Relaxed structures: W4Se3Te5

Biaxial strain was applied to W4Se3Te5 in the (0001) plane. Positive strain is tensile. The atoms and the rest of the lattice relaxed, so that the only stress is the imposed one.

W4Se3Te5 (P3m1), -0.8% biaxial strain in the (0001) plane, relaxed in rev-vdW-DF2 (VASP):
{"group": "P3m1", "cell": {"a": 3.419, "c": 27.528}, "sites": [["Se", "1b", "1/3", "2/3", 0.4418], ["Se", "1b", "1/3", "2/3", 0.935], ["Se", "1c", "2/3", "1/3", 0.6884], ["Te", "1b", "1/3", "2/3", 0.3142], ["Te", "1b", "1/3", "2/3", 0.8074], ["Te", "1c", "2/3", "1/3", 0.0537], ["Te", "1c", "2/3", "1/3", 0.1896], ["Te", "1c", "2/3", "1/3", 0.5608], ["W", "1b", "1/3", "2/3", 0.1217], ["W", "1b", "1/3", "2/3", 0.6292], ["W", "1c", "2/3", "1/3", 0.3825], ["W", "1c", "2/3", "1/3", 0.8757]]}

W4Se3Te5 (P3m1), +0.8% biaxial strain in the (0001) plane, relaxed in rev-vdW-DF2 (VASP):
{"group": "P3m1", "cell": {"a": 3.474, "c": 27.322}, "sites": [["Se", "1b", "1/3", "2/3", 0.4415], ["Se", "1b", "1/3", "2/3", 0.9348], ["Se", "1c", "2/3", "1/3", 0.6881], ["Te", "1b", "1/3", "2/3", 0.3144], ["Te", "1b", "1/3", "2/3", 0.8077], ["Te", "1c", "2/3", "1/3", 0.054], ["Te", "1c", "2/3", "1/3", 0.1892], ["Te", "1c", "2/3", "1/3", 0.5611], ["W", "1b", "1/3", "2/3", 0.1217], ["W", "1b", "1/3", "2/3", 0.6291], ["W", "1c", "2/3", "1/3", 0.3825], ["W", "1c", "2/3", "1/3", 0.8758]]}

W4Se3Te5 (P3m1), +1.6% biaxial strain in the (0001) plane, relaxed in rev-vdW-DF2 (VASP):
{"group": "P3m1", "cell": {"a": 3.501, "c": 27.222}, "sites": [["Se", "1b", "1/3", "2/3", 0.4413], ["Se", "1b", "1/3", "2/3", 0.9346], ["Se", "1c", "2/3", "1/3", 0.688], ["Te", "1b", "1/3", "2/3", 0.3145], ["Te", "1b", "1/3", "2/3", 0.8079], ["Te", "1c", "2/3", "1/3", 0.0541], ["Te", "1c", "2/3", "1/3", 0.1891], ["Te", "1c", "2/3", "1/3", 0.5613], ["W", "1b", "1/3", "2/3", 0.1217], ["W", "1b", "1/3", "2/3", 0.6292], ["W", "1c", "2/3", "1/3", 0.3825], ["W", "1c", "2/3", "1/3", 0.8758]]}

W4Se3Te5 (P3m1), +1.6% biaxial strain in the (0001) plane, other dimensions held, relaxed in rev-vdW-DF2 (VASP):
{"group": "P3m1", "cell": {"a": 3.501, "c": 27.427}, "sites": [["Se", "1b", "1/3", "2/3", 0.4408], ["Se", "1b", "1/3", "2/3", 0.9342], ["Se", "1c", "2/3", "1/3", 0.6876], ["Te", "1b", "1/3", "2/3", 0.3149], ["Te", "1b", "1/3", "2/3", 0.8083], ["Te", "1c", "2/3", "1/3", 0.0547], ["Te", "1c", "2/3", "1/3", 0.1887], ["Te", "1c", "2/3", "1/3", 0.5617], ["W", "1b", "1/3", "2/3", 0.1218], ["W", "1b", "1/3", "2/3", 0.6292], ["W", "1c", "2/3", "1/3", 0.3824], ["W", "1c", "2/3", "1/3", 0.8757]]}
